Crystal record: LaY3Sc4Sb4 (I4mm)

LaY3Sc4Sb4 was built from YScSb (P4/nmm) by replacing 25% of the Y by La in an ordered pattern.

Method
We optimised the atoms and lattice with plane-wave r2SCAN in our DFT code, keeping the symmetry. For comparison we relaxed it with PBEsol (our DFT code) and the machine-learned potential SevenNet-l3i5.

Computing times, on virtual CPUs of a shared AMD EPYC server
Method | k-points | One run
r2SCAN (our DFT code) | 5×5×5 | 1.7 min on 1 CPU
PBEsol (our DFT code) | 5×5×5 | 51 s on 1 CPU
rSCAN (VASP) | 5×5×5 | not given
SevenNet-l3i5 | n/a | under 1 s on 1 CPU
One run is the wall time to compute the 12-atom cell from scratch, at fixed geometry with those k-points, plus any analysis of its bands, orbitals and charges, which differs between methods.

The density of states is a broadened average over interpolated bands, and can be 20% or more from the value at the Fermi level itself.

Properties
Property | r2SCAN | PBEsol | SevenNet-l3i5
Formation energy (eV/atom) | −1.013 | −0.918 | −0.880
Volume per atom (Å³) | 26.46 | 25.50 | 26.71
Bulk modulus (GPa) | n/a | 74 | 69
Density of states within 0.4 eV of E_F (states/eV per atom) | 0.83 | 0.96 | n/a
Shear modulus (GPa) | n/a | 42 | 26
Debye temperature from elasticity (K) | n/a | 301 | 242

It has no band gap in r2SCAN, and the states at the Fermi level are mainly Sc d and Y d.

Stability
At 0 K, r2SCAN finds no imaginary vibration at the zone centre. Its r2SCAN energy of mixing from YScSb and LaScSb in the P4/nmm structure is +15 meV/atom.

Structure
The crystal is tetragonal (I4mm). Its primitive cell in POSCAR format:
LaY3Sc4Sb4
1.0
-4.3846 4.3846 0
-4.3846 -4.3846 0
4.3846 0 8.258
Sc La Y Sb
4 1 3 4
Direct
0.9988 0.9988 0.9981
0.4993 0.4993 0.9981
0.9988 0.4993 0.9981
0.4993 0.9988 0.9981
0.927 0.927 0.354
0.4242 0.4242 0.3484
0.5766 0.0766 0.6532
0.0766 0.5766 0.6532
0.1227 0.1227 0.7454
0.6173 0.6173 0.7347
0.3797 0.8797 0.2594
0.8797 0.3797 0.2594